Relaxed structures: GeSiN2O

In GeSiN2O, a fraction x of the Ge atoms was replaced by Hf. Every composition used one cell of 10 atoms with 2 of these sites, and the atoms and the lattice relaxed.

HfSiN2O (Cm), relaxed in PBE (VASP):
{"group": "Cm", "cell": {"a": 5.521, "b": 9.858, "c": 5.373, "beta": 99.72}, "sites": [["Hf", "4b", 0.2148, 0.1775, 0.9091], ["N", "4b", 0.0328, 0.2513, 0.222], ["N", "4b", 0.3717, 0.3089, 0.6929], ["O", "2a", 0.3073, 0.5, 0.3029], ["O", "2a", 0.3361, 0, 0.852], ["Si", "4b", 0.3089, 0.334, 0.3766]]}
